Relaxed structures: Nb2NiBi

Biaxial strain was applied to Nb2NiBi in the (010) plane. Positive strain is tensile. Indices refer to the conventional cell of the ordered crystal (P21/m). The atoms and the rest of the lattice relaxed, so that the only stress is the imposed one.

Nb2NiBi (P21/m), unstable to distortion according to a learned potential, relaxed in r2SCAN+SOC:
{"group": "P2_1/m", "cell": {"a": 6.046, "b": 3.692, "c": 6.846, "beta": 106.72}, "sites": [["Bi", "2e", 0.387, 0.25, 0.2107], ["Nb", "2e", 0.1235, 0.75, 0.8896], ["Nb", "2e", 0.1479, 0.75, 0.4206], ["Ni", "2e", 0.3031, 0.25, 0.703]]}

Nb2NiBi (P21/m), unstable to distortion according to a learned potential, relaxed in HSEsol+SOC:
{"group": "P2_1/m", "cell": {"a": 5.914, "b": 3.712, "c": 6.657, "beta": 106.77}, "sites": [["Bi", "2e", 0.3844, 0.25, 0.2128], ["Nb", "2e", 0.1276, 0.75, 0.8909], ["Nb", "2e", 0.1464, 0.75, 0.4214], ["Ni", "2e", 0.3175, 0.25, 0.7103]]}

Nb2NiBi (P21/m), -0.5% biaxial strain in the (010) plane, relaxed in r2SCAN:
{"group": "P2_1/m", "cell": {"a": 6.012, "b": 3.721, "c": 6.805, "beta": 106.7}, "sites": [["Bi", "2e", 0.3865, 0.25, 0.211], ["Nb", "2e", 0.1251, 0.75, 0.8896], ["Nb", "2e", 0.1481, 0.75, 0.421], ["Ni", "2e", 0.3064, 0.25, 0.7041]]}

Nb2NiBi (P21/m), -0.5% biaxial strain in the (010) plane, relaxed in PBEsol:
{"group": "P2_1/m", "cell": {"a": 5.957, "b": 3.72, "c": 6.696, "beta": 106.29}, "sites": [["Bi", "2e", 0.3869, 0.25, 0.2105], ["Nb", "2e", 0.124, 0.75, 0.8895], ["Nb", "2e", 0.1482, 0.75, 0.4216], ["Ni", "2e", 0.3079, 0.25, 0.7054]]}

Nb2NiBi (P21/m), -0.5% biaxial strain in the (010) plane, relaxed in r2SCAN+SOC:
{"group": "P2_1/m", "cell": {"a": 6.018, "b": 3.714, "c": 6.81, "beta": 106.71}, "sites": [["Bi", "2e", 0.3869, 0.25, 0.2109], ["Nb", "2e", 0.1248, 0.75, 0.8899], ["Nb", "2e", 0.148, 0.75, 0.4204], ["Ni", "2e", 0.3048, 0.25, 0.7031]]}

Nb2NiBi (P21/m), -0.5% biaxial strain in the (010) plane, relaxed in HSE06:
{"group": "P2_1/m", "cell": {"a": 5.966, "b": 3.753, "c": 6.673, "beta": 106.77}, "sites": [["Bi", "2e", 0.3838, 0.25, 0.2124], ["Nb", "2e", 0.1268, 0.75, 0.8897], ["Nb", "2e", 0.1456, 0.75, 0.4209], ["Ni", "2e", 0.3187, 0.25, 0.7109]]}

Nb2NiBi (P21/m), -0.5% biaxial strain in the (010) plane, relaxed in HSEsol+SOC:
{"group": "P2_1/m", "cell": {"a": 5.884, "b": 3.735, "c": 6.623, "beta": 106.75}, "sites": [["Bi", "2e", 0.3844, 0.25, 0.2136], ["Nb", "2e", 0.1293, 0.75, 0.8917], ["Nb", "2e", 0.1463, 0.75, 0.4212], ["Ni", "2e", 0.3189, 0.25, 0.7107]]}

Nb2NiBi (P21/m), +0.5% biaxial strain in the (010) plane, relaxed in r2SCAN:
{"group": "P2_1/m", "cell": {"a": 6.072, "b": 3.676, "c": 6.873, "beta": 106.7}, "sites": [["Bi", "2e", 0.3868, 0.25, 0.2104], ["Nb", "2e", 0.1224, 0.75, 0.8889], ["Nb", "2e", 0.1477, 0.75, 0.4215], ["Ni", "2e", 0.3031, 0.25, 0.7039]]}

Nb2NiBi (P21/m), +0.5% biaxial strain in the (010) plane, relaxed in PBEsol:
{"group": "P2_1/m", "cell": {"a": 6.017, "b": 3.671, "c": 6.764, "beta": 106.29}, "sites": [["Bi", "2e", 0.3873, 0.25, 0.2096], ["Nb", "2e", 0.1209, 0.75, 0.8886], ["Nb", "2e", 0.148, 0.75, 0.4221], ["Ni", "2e", 0.3046, 0.25, 0.7052]]}

Nb2NiBi (P21/m), +0.5% biaxial strain in the (010) plane, relaxed in r2SCAN+SOC:
{"group": "P2_1/m", "cell": {"a": 6.078, "b": 3.669, "c": 6.879, "beta": 106.71}, "sites": [["Bi", "2e", 0.3872, 0.25, 0.2105], ["Nb", "2e", 0.122, 0.75, 0.8893], ["Nb", "2e", 0.1476, 0.75, 0.4208], ["Ni", "2e", 0.3014, 0.25, 0.7029]]}

Nb2NiBi (P21/m), +0.5% biaxial strain in the (010) plane, relaxed in HSE06:
{"group": "P2_1/m", "cell": {"a": 6.026, "b": 3.704, "c": 6.74, "beta": 106.77}, "sites": [["Bi", "2e", 0.3836, 0.25, 0.2114], ["Nb", "2e", 0.124, 0.75, 0.8887], ["Nb", "2e", 0.1454, 0.75, 0.4216], ["Ni", "2e", 0.3161, 0.25, 0.7101]]}

Nb2NiBi (P21/m), +0.5% biaxial strain in the (010) plane, relaxed in HSEsol+SOC:
{"group": "P2_1/m", "cell": {"a": 5.943, "b": 3.689, "c": 6.689, "beta": 106.75}, "sites": [["Bi", "2e", 0.3845, 0.25, 0.2122], ["Nb", "2e", 0.126, 0.75, 0.8902], ["Nb", "2e", 0.1465, 0.75, 0.4217], ["Ni", "2e", 0.3159, 0.25, 0.7099]]}

Nb2NiBi (P21/m), +1% biaxial strain in the (010) plane, relaxed in r2SCAN:
{"group": "P2_1/m", "cell": {"a": 6.103, "b": 3.653, "c": 6.908, "beta": 106.7}, "sites": [["Bi", "2e", 0.3869, 0.25, 0.2104], ["Nb", "2e", 0.121, 0.75, 0.8888], ["Nb", "2e", 0.1474, 0.75, 0.4218], ["Ni", "2e", 0.3014, 0.25, 0.7041]]}

Nb2NiBi (P21/m), +1% biaxial strain in the (010) plane, relaxed in PBEsol:
{"group": "P2_1/m", "cell": {"a": 6.046, "b": 3.648, "c": 6.797, "beta": 106.29}, "sites": [["Bi", "2e", 0.3875, 0.25, 0.2098], ["Nb", "2e", 0.1195, 0.75, 0.8887], ["Nb", "2e", 0.1477, 0.75, 0.4227], ["Ni", "2e", 0.3029, 0.25, 0.7057]]}

Nb2NiBi (P21/m), +1% biaxial strain in the (010) plane, relaxed in r2SCAN+SOC:
{"group": "P2_1/m", "cell": {"a": 6.108, "b": 3.647, "c": 6.913, "beta": 106.71}, "sites": [["Bi", "2e", 0.3873, 0.25, 0.2105], ["Nb", "2e", 0.1207, 0.75, 0.8893], ["Nb", "2e", 0.1474, 0.75, 0.4211], ["Ni", "2e", 0.2997, 0.25, 0.7031]]}

Nb2NiBi (P21/m), +1% biaxial strain in the (010) plane, relaxed in HSE06:
{"group": "P2_1/m", "cell": {"a": 6.056, "b": 3.681, "c": 6.774, "beta": 106.77}, "sites": [["Bi", "2e", 0.3834, 0.25, 0.2111], ["Nb", "2e", 0.1227, 0.75, 0.8883], ["Nb", "2e", 0.1451, 0.75, 0.4218], ["Ni", "2e", 0.3148, 0.25, 0.7097]]}

Nb2NiBi (P21/m), +1% biaxial strain in the (010) plane, relaxed in HSEsol+SOC:
{"group": "P2_1/m", "cell": {"a": 5.972, "b": 3.666, "c": 6.723, "beta": 106.75}, "sites": [["Bi", "2e", 0.3845, 0.25, 0.2119], ["Nb", "2e", 0.1245, 0.75, 0.8898], ["Nb", "2e", 0.1466, 0.75, 0.4221], ["Ni", "2e", 0.3144, 0.25, 0.7097]]}

Nb2NiBi (P21/m), +1% biaxial strain in the (010) plane, other dimensions held, relaxed in r2SCAN:
{"group": "P2_1/m", "cell": {"a": 6.103, "b": 3.698, "c": 6.908, "beta": 106.7}, "sites": [["Bi", "2e", 0.3866, 0.25, 0.2104], ["Nb", "2e", 0.1223, 0.75, 0.8884], ["Nb", "2e", 0.1467, 0.75, 0.4209], ["Ni", "2e", 0.3023, 0.25, 0.7031]]}

Nb2NiBi (P21/m), +1% biaxial strain in the (010) plane, other dimensions held, relaxed in PBEsol:
{"group": "P2_1/m", "cell": {"a": 6.046, "b": 3.695, "c": 6.797, "beta": 106.29}, "sites": [["Bi", "2e", 0.3874, 0.25, 0.2105], ["Nb", "2e", 0.121, 0.75, 0.8888], ["Nb", "2e", 0.1469, 0.75, 0.422], ["Ni", "2e", 0.3035, 0.25, 0.7051]]}

Nb2NiBi (P21/m), +1% biaxial strain in the (010) plane, other dimensions held, relaxed in r2SCAN+SOC:
{"group": "P2_1/m", "cell": {"a": 6.108, "b": 3.691, "c": 6.913, "beta": 106.71}, "sites": [["Bi", "2e", 0.3871, 0.25, 0.2104], ["Nb", "2e", 0.1218, 0.75, 0.8888], ["Nb", "2e", 0.1466, 0.75, 0.4202], ["Ni", "2e", 0.3004, 0.25, 0.702]]}

Nb2NiBi (P21/m), +1% biaxial strain in the (010) plane, other dimensions held, relaxed in HSE06:
{"group": "P2_1/m", "cell": {"a": 6.056, "b": 3.728, "c": 6.774, "beta": 106.77}, "sites": [["Bi", "2e", 0.3832, 0.25, 0.2114], ["Nb", "2e", 0.1241, 0.75, 0.8879], ["Nb", "2e", 0.1443, 0.75, 0.421], ["Ni", "2e", 0.316, 0.25, 0.7095]]}

Nb2NiBi (P21/m), +1% biaxial strain in the (010) plane, other dimensions held, relaxed in HSEsol+SOC:
{"group": "P2_1/m", "cell": {"a": 5.972, "b": 3.712, "c": 6.723, "beta": 106.75}, "sites": [["Bi", "2e", 0.3844, 0.25, 0.2123], ["Nb", "2e", 0.1261, 0.75, 0.8898], ["Nb", "2e", 0.1455, 0.75, 0.4213], ["Ni", "2e", 0.3156, 0.25, 0.7094]]}
